Relaxed structures: Ti3Ir2Ge3

One point defect at a time was put into Ti3Ir2Ge3: Ge vacancy; Ti-on-Ir antisite. The perfect cell has 24 atoms. Its lattice was held, and the atoms relaxed.

Ti3Ir2Ge3 (P-62m), relaxed in vdW-DF2 (SIESTA):
{"group": "P-62m", "cell": {"a": 7.307, "c": 3.0}, "sites": [["Ge", "3g", 0, 0.2664, 0.5], ["Ir", "2d", "1/3", "2/3", 0.5], ["Ti", "3f", 0, 0.6372, 0]]}

A neutral Ge vacancy in Ti3Ir2Ge3 (P-62m), 24-atom cell, relaxed in r2SCAN (our DFT code):
{"group": "Amm2", "cell": {"a": 8.757, "b": 12.251, "c": 7.073}, "sites": [["Ge", "4c", 0.3326, 0, 0.73], ["Ge", "4d", 0, 0.1285, 0.1248], ["Ge", "8f", 0.3291, 0.1369, 0.1376], ["Ir", "4d", 0, 0.1638, 0.5012], ["Ir", "8f", 0.334, 0.1659, 0.5022], ["Ti", "2b", 0.5, 0, 0.3536], ["Ti", "4c", 0.1641, 0, 0.3728], ["Ti", "4e", 0.5, 0.1809, 0.8253], ["Ti", "8f", 0.1634, 0.1809, 0.8141]]}

A neutral Ge vacancy in Ti3Ir2Ge3 (P-62m), 24-atom cell, relaxed in PBEsol (our DFT code):
{"group": "Amm2", "cell": {"a": 8.681, "b": 12.186, "c": 7.036}, "sites": [["Ge", "4c", 0.3323, 0, 0.7353], ["Ge", "4d", 0, 0.1257, 0.1236], ["Ge", "8f", 0.3302, 0.1335, 0.1346], ["Ir", "4d", 0, 0.165, 0.5006], ["Ir", "8f", 0.3335, 0.1664, 0.5021], ["Ti", "2b", 0.5, 0, 0.362], ["Ti", "4c", 0.1646, 0, 0.3764], ["Ti", "4e", 0.5, 0.1834, 0.8206], ["Ti", "8f", 0.1636, 0.1821, 0.8139]]}

A neutral Ge vacancy in Ti3Ir2Ge3 (P-62m), 24-atom cell, relaxed in vdW-DF2 (SIESTA):
{"group": "Amm2", "cell": {"a": 8.999, "b": 12.657, "c": 7.307}, "sites": [["Ge", "4c", 0.321, 0, 0.7432], ["Ge", "4d", 0, 0.1213, 0.1135], ["Ge", "8f", 0.3322, 0.1318, 0.1329], ["Ir", "4d", 0, 0.1626, 0.5032], ["Ir", "8f", 0.3341, 0.1653, 0.5029], ["Ti", "2b", 0.5, 0, 0.3751], ["Ti", "4c", 0.1631, 0, 0.3782], ["Ti", "4e", 0.5, 0.1838, 0.8184], ["Ti", "8f", 0.1631, 0.1879, 0.8116]]}

A neutral Ti-on-Ir antisite in Ti3Ir2Ge3 (P-62m), 24-atom cell, relaxed in r2SCAN (our DFT code):
{"group": "P-6", "cell": {"a": 7.073, "c": 8.757}, "sites": [["Ge", "3j", 0.002, 0.2851, 0], ["Ge", "6l", 0.2873, 0.0012, 0.3343], ["Ir", "1c", "1/3", "2/3", 0], ["Ir", "2h", "1/3", "2/3", 0.3316], ["Ir", "2i", "2/3", "1/3", 0.3338], ["Ti", "1e", "2/3", "1/3", 0], ["Ti", "3k", 0.3487, 0.3468, 0.5], ["Ti", "6l", 0.0013, 0.6575, 0.1683]]}

A neutral Ti-on-Ir antisite in Ti3Ir2Ge3 (P-62m), 24-atom cell, relaxed in PBEsol (our DFT code):
{"group": "P-6", "cell": {"a": 7.036, "c": 8.681}, "sites": [["Ge", "3j", 0.0017, 0.28, 0], ["Ge", "6l", 0.281, 0.0009, 0.3342], ["Ir", "1c", "1/3", "2/3", 0], ["Ir", "2h", "1/3", "2/3", 0.3313], ["Ir", "2i", "2/3", "1/3", 0.3342], ["Ti", "1e", "2/3", "1/3", 0], ["Ti", "3k", 0.3544, 0.3529, 0.5], ["Ti", "6l", 0.0004, 0.6521, 0.1683]]}

A neutral Ti-on-Ir antisite in Ti3Ir2Ge3 (P-62m), 24-atom cell, relaxed in MS0 (VASP):
{"group": "P-6", "cell": {"a": 7.044, "c": 8.705}, "sites": [["Ge", "3j", 0.0021, 0.285, 0], ["Ge", "6l", 0.2858, 0.0009, 0.334], ["Ir", "1c", "1/3", "2/3", 0], ["Ir", "2h", "1/3", "2/3", 0.3316], ["Ir", "2i", "2/3", "1/3", 0.3341], ["Ti", "1e", "2/3", "1/3", 0], ["Ti", "3k", 0.3498, 0.3479, 0.5], ["Ti", "6l", 0.0021, 0.6576, 0.1679]]}

A neutral Ti-on-Ir antisite in Ti3Ir2Ge3 (P-62m), 24-atom cell, relaxed in vdW-DF2 (SIESTA):
{"group": "P-6", "cell": {"a": 7.307, "c": 8.999}, "sites": [["Ge", "3j", 0.2802, 0.0029, 0], ["Ge", "6l", 0.2723, 0.0018, 0.3361], ["Ir", "1c", "1/3", "2/3", 0], ["Ir", "2h", "1/3", "2/3", 0.3326], ["Ir", "2i", "2/3", "1/3", 0.3265], ["Ti", "1e", "2/3", "1/3", 0], ["Ti", "3k", 0.3721, 0.3654, 0.5], ["Ti", "6l", 0.0065, 0.6514, 0.1682]]}
